Relaxed structures: Rb2AuGaF6

In Rb2AuGaF6, every F atom was replaced by H, Cl or Br. Each began in the structure of Rb2AuGaF6, and the atoms and the lattice relaxed within its symmetry.

Rb2AuGaF6 (Fm-3m), unstable to distortion according to a learned potential, relaxed in PBEsol (GPAW):
{"group": "Fm-3m", "cell": {"a": 8.716}, "sites": [["Au", "4b", 0, 0, 0.5], ["F", "24e", 0, 0, 0.2214], ["Ga", "4a", 0, 0, 0], ["Rb", "8c", 0.25, 0.25, 0.25]]}

Rb2AuGaCl6 (Fm-3m), unstable to distortion according to a learned potential, relaxed in PBEsol (GPAW):
{"group": "Fm-3m", "cell": {"a": 10.071}, "sites": [["Au", "4b", 0, 0, 0.5], ["Cl", "24e", 0, 0, 0.239], ["Ga", "4a", 0, 0, 0], ["Rb", "8c", 0.25, 0.25, 0.25]]}

Rb2AuGaBr6 (Fm-3m), unstable to distortion according to a learned potential, relaxed in PBEsol (GPAW):
{"group": "Fm-3m", "cell": {"a": 10.633}, "sites": [["Au", "4b", 0, 0, 0.5], ["Br", "24e", 0, 0, 0.2436], ["Ga", "4a", 0, 0, 0], ["Rb", "8c", 0.25, 0.25, 0.25]]}
